Sn2CdGeSeSTe2 (Pm)

Sn2CdGeSeSTe2 was derived from SnGeSTe (Pm; itself made from GeTe by substitution) by replacing 50% of the S by Se in an ordered pattern, then making a 1 + 1 superlattice of Ge and Cd (001) planes (on the ordered crystal's own axes).

The geometry is from r2SCAN+rVV10 (VASP, 500 eV cutoff) under symmetry constraints. Single-point runs followed with the hybrid HSE06 (VASP) and mTASK (VASP).

Computing times, on virtual CPUs of a shared AMD EPYC server
Method | k-points | One run
r2SCAN+rVV10 (VASP) | 9×8×4 | 5.2 min on 8 CPUs
r2SCAN (VASP) | 9×8×4 | 9.1 min on 2 CPUs
mTASK (VASP) | 9×8×4 | 30 min on 4 CPUs
HSE06 (VASP) | 8×8×4 | 78 min on 16 CPUs
One run is the wall time to compute the 8-atom cell from scratch, at fixed geometry with those k-points, plus any analysis of its bands, orbitals and charges, which differs between methods. HSE06 (VASP) takes its exact exchange from every second k-point along each axis.

An atom moved by 1.0 Å as the cell relaxed, so its bonds may not be those that it was built with. The formation energy's elemental references include the S8 molecule. HSE06 tends to make a metal's bands too wide and its moments too large, so a GGA is often nearer to measurement. mTASK is a more strongly nonlocal form of the meta-GGA TASK, made for the gaps of low-dimensional materials. The density of states is a broadened average over interpolated bands, and can be 20% or more from the value at the Fermi level itself.

The crystal is monoclinic (Pm). Its primitive cell in fractional coordinates:
a, b, c = 4.173, 4.337, 12.184 Å; α, β, γ = 87.18°, 90°, 90°
Se 0.5 0.7943 0.3694
S 0 0.3325 0.1397
Cd 0.5 0.7481 0.5963
Ge 0.5 0.6789 0.1283
Sn 0 0.2561 0.3586
Sn 0 0.2194 0.8798
Te 0.5 0.7215 0.8916
Te 0 0.2492 0.6361

Property | Method and value
Formation energy (eV/atom) | r2SCAN+rVV10 gives −0.292
Volume per atom (Å³) | r2SCAN+rVV10 gives 27.53
Density of states within 0.4 eV of E_F (states/eV per atom) | r2SCAN+rVV10 gives 0.16, HSE06 gives 0.12, mTASK gives 0.12

It has no band gap in r2SCAN+rVV10. It has none in HSE06 either.